Relaxed structures: Mg2GeSiN4

A uniaxial stress strained Mg2GeSiN4 along [001]. Positive strain is tensile. Indices refer to the conventional cell of the ordered crystal (Pc). The atoms and the rest of the lattice relaxed, so that the only stress is the imposed one.

Mg2GeSiN4 (Pc), relaxed in PBE (VASP):
{"group": "Pc", "cell": {"a": 5.125, "b": 6.583, "c": 5.421, "beta": 90.03}, "sites": [["Ge", "2a", 0.9994, 0.3725, 0.5698], ["Mg", "2a", 0.4895, 0.3674, 0.9168], ["Mg", "2a", 0.9915, 0.1211, 0.0871], ["N", "2a", 0.3644, 0.3465, 0.546], ["N", "2a", 0.4045, 0.0901, 0.1122], ["N", "2a", 0.8412, 0.1431, 0.4385], ["N", "2a", 0.9023, 0.3894, 0.9027], ["Si", "2a", 0.4992, 0.1214, 0.4269]]}

Mg2GeSiN4 (Pc), -1.5% uniaxial strain along [001], relaxed in PBE (VASP):
{"group": "Pc", "cell": {"a": 5.131, "b": 6.628, "c": 5.339, "beta": 90.04}, "sites": [["Ge", "2a", 0.9996, 0.372, 0.5695], ["Mg", "2a", 0.4901, 0.368, 0.9195], ["Mg", "2a", 0.9922, 0.1209, 0.0848], ["N", "2a", 0.3641, 0.3458, 0.5446], ["N", "2a", 0.404, 0.0902, 0.1091], ["N", "2a", 0.8407, 0.1432, 0.4401], ["N", "2a", 0.902, 0.3899, 0.9058], ["Si", "2a", 0.4993, 0.1215, 0.4265]]}

Mg2GeSiN4 (Pc), -0.75% uniaxial strain along [001], relaxed in PBE (VASP):
{"group": "Pc", "cell": {"a": 5.129, "b": 6.605, "c": 5.38, "beta": 90.03}, "sites": [["Ge", "2a", 0.9995, 0.3723, 0.5697], ["Mg", "2a", 0.4899, 0.3677, 0.9181], ["Mg", "2a", 0.9919, 0.121, 0.086], ["N", "2a", 0.3642, 0.3461, 0.5453], ["N", "2a", 0.4042, 0.0902, 0.1107], ["N", "2a", 0.8409, 0.1432, 0.4393], ["N", "2a", 0.9021, 0.3897, 0.9042], ["Si", "2a", 0.4992, 0.1215, 0.4267]]}

Mg2GeSiN4 (Pc), +0.75% uniaxial strain along [001], relaxed in PBE (VASP):
{"group": "Pc", "cell": {"a": 5.121, "b": 6.563, "c": 5.461, "beta": 90.03}, "sites": [["Ge", "2a", 0.9993, 0.3728, 0.5699], ["Mg", "2a", 0.4892, 0.3672, 0.9155], ["Mg", "2a", 0.9911, 0.1212, 0.0882], ["N", "2a", 0.3646, 0.3468, 0.5466], ["N", "2a", 0.4048, 0.0901, 0.1136], ["N", "2a", 0.8415, 0.143, 0.4378], ["N", "2a", 0.9025, 0.3892, 0.9012], ["Si", "2a", 0.4991, 0.1214, 0.4272]]}

Mg2GeSiN4 (Pc), +1.5% uniaxial strain along [001], relaxed in PBE (VASP):
{"group": "Pc", "cell": {"a": 5.116, "b": 6.544, "c": 5.502, "beta": 90.02}, "sites": [["Ge", "2a", 0.9992, 0.373, 0.5699], ["Mg", "2a", 0.4888, 0.3669, 0.9144], ["Mg", "2a", 0.9907, 0.1213, 0.0892], ["N", "2a", 0.3648, 0.3471, 0.5471], ["N", "2a", 0.405, 0.09, 0.1151], ["N", "2a", 0.8418, 0.143, 0.4372], ["N", "2a", 0.9027, 0.3889, 0.8998], ["Si", "2a", 0.4991, 0.1213, 0.4275]]}

Mg2GeSiN4 (Pc), +1.5% uniaxial strain along [001], other dimensions held, relaxed in PBE (VASP):
{"group": "Pc", "cell": {"a": 5.125, "b": 6.583, "c": 5.502, "beta": 90.03}, "sites": [["Ge", "2a", 0.9991, 0.3729, 0.5696], ["Mg", "2a", 0.4886, 0.3672, 0.9147], ["Mg", "2a", 0.9904, 0.1213, 0.0888], ["N", "2a", 0.3647, 0.3465, 0.5465], ["N", "2a", 0.4053, 0.0897, 0.1148], ["N", "2a", 0.8417, 0.1432, 0.4378], ["N", "2a", 0.9031, 0.3894, 0.9001], ["Si", "2a", 0.4991, 0.1213, 0.4276]]}
